Relaxed structures: Pd2Si

Hydrostatic pressure was applied to Pd2Si. The atoms and the lattice relaxed at each pressure.

Pd2Si (P63/mmc), at 1.5 GPa, relaxed in r2SCAN (VASP):
{"group": "P6_3/mmc", "cell": {"a": 4.157, "c": 5.626}, "sites": [["Pd", "2a", 0, 0, 0], ["Pd", "2c", "1/3", "2/3", 0.25], ["Si", "2d", "1/3", "2/3", 0.75]]}

Pd2Si (P63/mmc), at 1.5 GPa, relaxed in PBEsol (GPAW):
{"group": "P6_3/mmc", "cell": {"a": 4.155, "c": 5.534}, "sites": [["Pd", "2a", 0, 0, 0], ["Pd", "2c", "1/3", "2/3", 0.25], ["Si", "2d", "1/3", "2/3", 0.75]]}

Pd2Si (P63/mmc), at 1.5 GPa, relaxed in AM05 (VASP):
{"group": "P6_3/mmc", "cell": {"a": 4.147, "c": 5.498}, "sites": [["Pd", "2a", 0, 0, 0], ["Pd", "2c", "1/3", "2/3", 0.25], ["Si", "2d", "1/3", "2/3", 0.75]]}

Pd2Si (P63/mmc), at 3 GPa, relaxed in r2SCAN (VASP):
{"group": "P6_3/mmc", "cell": {"a": 4.152, "c": 5.595}, "sites": [["Pd", "2a", 0, 0, 0], ["Pd", "2c", "1/3", "2/3", 0.25], ["Si", "2d", "1/3", "2/3", 0.75]]}

Pd2Si (P63/mmc), at 3 GPa, relaxed in PBEsol (GPAW):
{"group": "P6_3/mmc", "cell": {"a": 4.149, "c": 5.51}, "sites": [["Pd", "2a", 0, 0, 0], ["Pd", "2c", "1/3", "2/3", 0.25], ["Si", "2d", "1/3", "2/3", 0.75]]}

Pd2Si (P63/mmc), at 3 GPa, relaxed in AM05 (VASP):
{"group": "P6_3/mmc", "cell": {"a": 4.141, "c": 5.476}, "sites": [["Pd", "2a", 0, 0, 0], ["Pd", "2c", "1/3", "2/3", 0.25], ["Si", "2d", "1/3", "2/3", 0.75]]}

Pd2Si (P63/mmc), at 4.5 GPa, relaxed in r2SCAN (VASP):
{"group": "P6_3/mmc", "cell": {"a": 4.147, "c": 5.565}, "sites": [["Pd", "2a", 0, 0, 0], ["Pd", "2c", "1/3", "2/3", 0.25], ["Si", "2d", "1/3", "2/3", 0.75]]}

Pd2Si (P63/mmc), at 4.5 GPa, relaxed in PBEsol (GPAW):
{"group": "P6_3/mmc", "cell": {"a": 4.143, "c": 5.488}, "sites": [["Pd", "2a", 0, 0, 0], ["Pd", "2c", "1/3", "2/3", 0.25], ["Si", "2d", "1/3", "2/3", 0.75]]}

Pd2Si (P63/mmc), at 4.5 GPa, relaxed in AM05 (VASP):
{"group": "P6_3/mmc", "cell": {"a": 4.134, "c": 5.456}, "sites": [["Pd", "2a", 0, 0, 0], ["Pd", "2c", "1/3", "2/3", 0.25], ["Si", "2d", "1/3", "2/3", 0.75]]}

Pd2Si (P63/mmc), at 6 GPa, relaxed in r2SCAN (VASP):
{"group": "P6_3/mmc", "cell": {"a": 4.142, "c": 5.538}, "sites": [["Pd", "2a", 0, 0, 0], ["Pd", "2c", "1/3", "2/3", 0.25], ["Si", "2d", "1/3", "2/3", 0.75]]}

Pd2Si (P63/mmc), at 6 GPa, relaxed in PBEsol (GPAW):
{"group": "P6_3/mmc", "cell": {"a": 4.136, "c": 5.467}, "sites": [["Pd", "2a", 0, 0, 0], ["Pd", "2c", "1/3", "2/3", 0.25], ["Si", "2d", "1/3", "2/3", 0.75]]}

Pd2Si (P63/mmc), at 6 GPa, relaxed in AM05 (VASP):
{"group": "P6_3/mmc", "cell": {"a": 4.128, "c": 5.437}, "sites": [["Pd", "2a", 0, 0, 0], ["Pd", "2c", "1/3", "2/3", 0.25], ["Si", "2d", "1/3", "2/3", 0.75]]}
